Relaxed structures: BaCaZnP2

Films of BaCaZnP2 with (100) faces were cut to different thicknesses. Each has the bulk's composition, and bare surfaces. Indices refer to the conventional cell of the ordered crystal (Cmc21). The in-plane lattice was held at the bulk's, and all atoms relaxed.

BaCaZnP2 (Cmc21), relaxed in r2SCAN+rVV10:
{"group": "Cmc2_1", "cell": {"a": 4.206, "b": 16.823, "c": 6.93}, "sites": [["Ba", "4a", 0, 0.2021, 0.9968], ["Ca", "4a", 0, 0.0251, 0.6982], ["P", "4a", 0, 0.1563, 0.4429], ["P", "4a", 0, 0.446, 0.4893], ["Zn", "4a", 0, 0.4115, 0.8566]]}

The (100) surface of BaCaZnP2 (Cmc21), 4.2 Å film, relaxed in HSE06:
20
Lattice="7.0059 0 0 0 16.8644 0 0 0 15.0866" pbc="T T F"
Ca 1.15 6.999 4.564
Ca 4.653 9.866 4.564
P 3.525 7.577 5.581
P 0.022 9.287 5.581
P 6.765 5.153 6.023
P 3.262 11.712 6.023
Zn 5.769 7.297 6.132
Zn 2.266 9.567 6.132
Ba 3.694 4.523 6.272
Ba 0.191 12.341 6.272
Ba 0.191 3.909 8.814
Ba 3.694 12.955 8.814
Zn 2.266 1.135 8.954
Zn 5.769 15.729 8.954
P 3.262 3.28 9.063
P 6.765 13.585 9.063
P 0.022 0.855 9.505
P 3.525 16.009 9.505
Ca 4.653 1.434 10.523
Ca 1.15 15.431 10.523

The (100) surface of BaCaZnP2 (Cmc21), 4.2 Å film, relaxed in PBEsol:
20
Lattice="6.908 0 0 0 16.6212 0 0 0 15.0866" pbc="T T F"
Ca 1.141 6.924 4.608
Ca 4.595 9.698 4.608
P 3.466 7.463 5.704
P 0.012 9.158 5.704
P 6.683 5.056 6.028
P 3.229 11.565 6.028
Zn 5.693 7.165 6.173
Zn 2.239 9.456 6.173
Ba 3.628 4.43 6.268
Ba 0.174 12.191 6.268
Ba 0.174 3.881 8.818
Ba 3.628 12.74 8.818
Zn 2.239 1.145 8.914
Zn 5.693 15.476 8.914
P 3.229 3.254 9.059
P 6.683 13.367 9.059
P 0.012 0.847 9.382
P 3.466 15.774 9.382
Ca 4.595 1.387 10.479
Ca 1.141 15.234 10.479

The (100) surface of BaCaZnP2 (Cmc21), 4.2 Å film, relaxed in r2SCAN:
20
Lattice="6.9902 0 0 0 16.8695 0 0 0 15.0866" pbc="T T F"
Ca 1.16 7.018 4.57
Ca 4.655 9.851 4.57
P 3.521 7.587 5.629
P 0.026 9.283 5.629
P 6.754 5.164 6.015
P 3.259 11.705 6.015
Zn 5.758 7.288 6.112
Zn 2.263 9.582 6.112
Ba 3.663 4.51 6.263
Ba 0.168 12.36 6.263
Ba 0.168 3.925 8.824
Ba 3.663 12.945 8.824
Zn 2.263 1.147 8.974
Zn 5.758 15.722 8.974
P 3.259 3.27 9.072
P 6.754 13.599 9.072
P 0.026 0.848 9.458
P 3.521 16.021 9.458
Ca 4.655 1.416 10.517
Ca 1.16 15.453 10.517

The (100) surface of BaCaZnP2 (Cmc21), 4.2 Å film, relaxed in r2SCAN+rVV10:
20
Lattice="6.931 0 0 0 16.8215 0 0 0 15.0866" pbc="T T F"
Ca 1.151 7.01 4.559
Ca 4.616 9.811 4.559
P 3.49 7.563 5.662
P 0.024 9.258 5.662
P 6.717 5.134 6.006
P 3.251 11.687 6.006
Zn 5.719 7.253 6.138
Zn 2.254 9.568 6.138
Ba 3.604 4.488 6.259
Ba 0.139 12.333 6.259
Ba 0.139 3.923 8.828
Ba 3.604 12.899 8.828
Zn 2.254 1.158 8.949
Zn 5.719 15.664 8.949
P 3.251 3.277 9.081
P 6.717 13.545 9.081
P 0.024 0.847 9.425
P 3.49 15.974 9.425
Ca 4.616 1.401 10.528
Ca 1.151 15.421 10.528

The (100) surface of BaCaZnP2 (Cmc21), 6.3 Å film, relaxed in HSE06:
30
Lattice="7.0059 0 0 0 16.8644 0 0 0 17.1733" pbc="T T F"
Ba 3.655 4.735 6.339
P 6.384 6.196 6.338
P 2.881 10.669 6.338
Ba 0.152 12.13 6.339
P 0.089 1.031 6.481
Zn 2.413 0.97 6.497
P 3.592 15.833 6.481
Zn 5.916 15.895 6.497
Ca 1.303 8.155 6.806
Ca 4.806 8.71 6.806
Ca 4.936 0.639 8.587
P 3.225 2.715 8.587
Ba 0.234 3.393 8.587
Zn 5.831 6.471 8.587
P 3.283 7.017 8.587
P 6.786 9.847 8.587
Zn 2.328 10.393 8.587
Ba 3.737 13.471 8.587
P 6.728 14.15 8.587
Ca 1.433 16.225 8.587
Ca 1.303 8.155 10.367
Ca 4.806 8.71 10.367
P 0.089 1.031 10.692
Zn 2.413 0.97 10.676
P 3.592 15.833 10.692
Zn 5.916 15.895 10.676
Ba 3.655 4.735 10.834
P 6.384 6.196 10.836
P 2.881 10.669 10.836
Ba 0.152 12.13 10.834

The (100) surface of BaCaZnP2 (Cmc21), 6.3 Å film, relaxed in PBEsol:
30
Lattice="6.908 0 0 0 16.6212 0 0 0 17.1733" pbc="T T F"
Ba 3.57 4.645 6.34
Ba 0.116 11.976 6.34
P 6.285 6.08 6.367
P 2.831 10.541 6.367
P 0.108 0.983 6.511
P 3.562 15.638 6.511
Zn 2.427 1.042 6.631
Zn 5.881 15.58 6.631
Ca 1.276 8.037 6.824
Ca 4.73 8.584 6.824
Ca 4.912 0.652 8.587
P 3.17 2.668 8.587
Ba 0.21 3.347 8.587
Zn 5.714 6.362 8.587
P 3.228 6.891 8.587
P 6.682 9.73 8.587
Zn 2.26 10.259 8.587
Ba 3.664 13.274 8.587
P 6.624 13.953 8.587
Ca 1.458 15.969 8.587
Ca 1.276 8.037 10.349
Ca 4.73 8.584 10.349
Zn 2.427 1.042 10.542
Zn 5.881 15.58 10.542
P 0.108 0.983 10.662
P 3.562 15.638 10.662
Ba 3.57 4.645 10.833
P 6.285 6.08 10.807
P 2.831 10.541 10.807
Ba 0.116 11.976 10.833

The (100) surface of BaCaZnP2 (Cmc21), 6.3 Å film, relaxed in r2SCAN:
30
Lattice="6.9902 0 0 0 16.8695 0 0 0 17.1733" pbc="T T F"
Ba 3.615 4.707 6.309
Ba 0.12 12.162 6.309
P 6.355 6.187 6.363
P 2.86 10.683 6.363
P 0.129 1 6.488
P 3.624 15.87 6.488
Zn 2.447 0.995 6.568
Zn 5.942 15.874 6.568
Ca 1.284 8.159 6.822
Ca 4.779 8.711 6.822
Ca 4.966 0.656 8.587
P 3.224 2.697 8.587
Ba 0.224 3.406 8.587
Zn 5.761 6.451 8.587
P 3.259 6.999 8.587
P 6.754 9.87 8.587
Zn 2.265 10.419 8.587
Ba 3.719 13.463 8.587
P 6.719 14.173 8.587
Ca 1.471 16.213 8.587
Ca 1.284 8.159 10.351
Ca 4.779 8.711 10.351
Zn 2.447 0.995 10.605
Zn 5.942 15.874 10.605
P 0.129 1 10.685
P 3.624 15.87 10.685
P 6.355 6.187 10.811
P 2.86 10.683 10.811
Ba 3.615 4.707 10.864
Ba 0.12 12.162 10.864

The (100) surface of BaCaZnP2 (Cmc21), 6.3 Å film, relaxed in r2SCAN+rVV10:
30
Lattice="6.931 0 0 0 16.8215 0 0 0 17.1733" pbc="T T F"
Ba 3.559 4.691 6.306
Ba 0.093 12.13 6.306
P 6.318 6.152 6.366
P 2.852 10.67 6.366
P 0.119 1.001 6.489
P 3.584 15.82 6.489
Zn 2.434 1.012 6.581
Zn 5.9 15.809 6.581
Ca 1.283 8.14 6.819
Ca 4.748 8.681 6.819
Ca 4.932 0.645 8.587
P 3.201 2.689 8.587
Ba 0.201 3.399 8.587
Zn 5.717 6.43 8.587
P 3.237 6.979 8.587
P 6.702 9.843 8.587
Zn 2.251 10.392 8.587
Ba 3.666 13.423 8.587
P 6.667 14.132 8.587
Ca 1.467 16.176 8.587
Ca 1.283 8.14 10.355
Ca 4.748 8.681 10.355
Zn 2.434 1.012 10.593
Zn 5.9 15.809 10.593
P 0.119 1.001 10.685
P 3.584 15.82 10.685
P 6.318 6.152 10.808
P 2.852 10.67 10.808
Ba 3.559 4.691 10.868
Ba 0.093 12.13 10.868

The (100) surface of BaCaZnP2 (Cmc21), 8.3 Å film, relaxed in HSE06:
40
Lattice="7.0059 0 0 0 16.8644 0 0 0 19.2599" pbc="T T F"
Ba 3.67 4.845 6.379
P 6.505 6.144 6.378
P 3.002 10.72 6.378
Ba 0.167 12.019 6.379
P 6.971 0.936 6.661
Zn 2.321 1.088 6.729
Ca 1.442 8.132 6.73
Ca 4.945 8.733 6.73
Zn 5.824 15.777 6.729
P 3.468 15.928 6.661
Ba 0.118 3.493 8.307
Ba 3.62 13.371 8.307
P 3.13 2.743 8.524
P 3.443 7.214 8.505
P 6.946 9.65 8.505
P 6.633 14.121 8.524
Zn 5.854 6.608 8.628
Zn 2.351 10.257 8.628
Ca 4.852 0.597 8.779
Ca 1.349 16.267 8.779
Ca 1.349 7.835 10.481
Ca 4.852 9.029 10.481
Zn 2.351 1.824 10.632
Zn 5.854 15.04 10.632
P 6.633 5.689 10.736
P 3.13 11.175 10.736
P 6.946 1.218 10.755
P 3.443 15.647 10.755
Ba 3.62 4.939 10.953
Ba 0.118 11.925 10.953
Ca 4.945 0.301 12.529
Zn 5.824 7.344 12.531
Zn 2.321 9.52 12.531
Ca 1.442 16.564 12.529
P 3.468 7.496 12.599
P 6.971 9.368 12.599
P 3.002 2.288 12.882
Ba 0.167 3.587 12.881
Ba 3.67 13.277 12.881
P 6.505 14.577 12.882

The (100) surface of BaCaZnP2 (Cmc21), 8.3 Å film, relaxed in PBEsol:
40
Lattice="6.908 0 0 0 16.6212 0 0 0 19.2599" pbc="T T F"
Ba 3.594 4.762 6.429
P 6.415 6.034 6.39
P 2.961 10.587 6.39
Ba 0.14 11.859 6.429
P 6.869 0.908 6.709
Ca 1.429 8.013 6.701
Ca 4.883 8.608 6.701
P 3.415 15.713 6.709
Zn 2.298 1.115 6.83
Zn 5.752 15.506 6.83
Ba 0.1 3.455 8.325
Ba 3.554 13.166 8.325
P 3.397 7.146 8.499
P 6.851 9.475 8.499
P 3.077 2.712 8.575
Zn 5.8 6.575 8.611
Zn 2.346 10.046 8.611
P 6.531 13.909 8.575
Ca 4.79 0.596 8.81
Ca 1.336 16.025 8.81
Ca 1.336 7.715 10.45
Ca 4.79 8.906 10.45
Zn 2.346 1.736 10.649
Zn 5.8 14.885 10.649
P 6.531 5.598 10.685
P 3.077 11.023 10.685
P 6.851 1.164 10.761
P 3.397 15.457 10.761
Ba 3.554 4.855 10.935
Ba 0.1 11.766 10.935
Zn 5.752 7.196 12.43
Zn 2.298 9.425 12.43
Ca 4.883 0.298 12.559
P 3.415 7.403 12.551
P 6.869 9.219 12.551
Ca 1.429 16.323 12.559
Ba 0.14 3.548 12.831
Ba 3.594 13.073 12.831
P 2.961 2.276 12.87
P 6.415 14.345 12.87

The (100) surface of BaCaZnP2 (Cmc21), 8.3 Å film, relaxed in r2SCAN:
40
Lattice="6.9902 0 0 0 16.8695 0 0 0 19.2599" pbc="T T F"
Ba 3.648 4.797 6.351
P 6.505 6.14 6.378
P 3.009 10.729 6.378
Ba 0.153 12.073 6.351
P 6.966 0.911 6.677
Ca 1.454 8.14 6.724
Ca 4.95 8.73 6.724
P 3.471 15.958 6.677
Zn 2.317 1.087 6.793
Zn 5.812 15.782 6.793
Ba 0.106 3.489 8.308
Ba 3.601 13.381 8.308
P 3.446 7.179 8.477
P 6.942 9.691 8.477
P 3.119 2.721 8.554
Zn 5.813 6.567 8.602
Zn 2.318 10.303 8.602
P 6.614 14.149 8.554
Ca 4.844 0.584 8.829
Ca 1.349 16.285 8.829
Ca 1.349 7.851 10.431
Ca 4.844 9.019 10.431
Zn 2.318 1.868 10.658
P 6.614 5.714 10.706
P 3.119 11.156 10.706
Zn 5.813 15.002 10.658
P 6.942 1.256 10.783
P 3.446 15.614 10.783
Ba 3.601 4.946 10.952
Ba 0.106 11.923 10.952
Ca 4.95 0.295 12.536
Zn 5.812 7.348 12.467
Zn 2.317 9.522 12.467
Ca 1.454 16.575 12.536
P 3.471 7.523 12.583
P 6.966 9.346 12.583
P 3.009 2.294 12.882
Ba 0.153 3.638 12.909
Ba 3.648 13.231 12.909
P 6.505 14.575 12.882

The (100) surface of BaCaZnP2 (Cmc21), 8.3 Å film, relaxed in r2SCAN+rVV10:
40
Lattice="6.931 0 0 0 16.8215 0 0 0 19.2599" pbc="T T F"
Ba 3.588 4.783 6.355
P 6.463 6.11 6.375
P 2.997 10.712 6.375
Ba 0.122 12.039 6.355
P 6.896 0.913 6.679
Ca 1.449 8.123 6.709
Ca 4.915 8.698 6.709
P 3.431 15.909 6.679
Zn 2.303 1.099 6.801
Zn 5.768 15.722 6.801
Ba 0.085 3.476 8.318
Ba 3.55 13.345 8.318
P 3.418 7.17 8.478
P 6.883 9.652 8.478
P 3.103 2.718 8.562
Zn 5.782 6.564 8.597
Zn 2.317 10.257 8.597
P 6.568 14.103 8.562
Ca 4.808 0.574 8.83
Ca 1.342 16.248 8.83
Ca 1.342 7.837 10.43
Ca 4.808 8.985 10.43
Zn 2.317 1.847 10.663
P 6.568 5.692 10.698
P 3.103 11.129 10.698
Zn 5.782 14.975 10.663
P 6.883 1.241 10.782
P 3.418 15.581 10.782
Ba 3.55 4.934 10.942
Ba 0.085 11.887 10.942
Zn 5.768 7.311 12.459
Zn 2.303 9.51 12.459
Ca 4.915 0.287 12.551
P 3.431 7.498 12.581
P 6.896 9.324 12.581
Ca 1.449 16.534 12.551
P 2.997 2.301 12.885
Ba 0.122 3.628 12.905
Ba 3.588 13.194 12.905
P 6.463 14.521 12.885
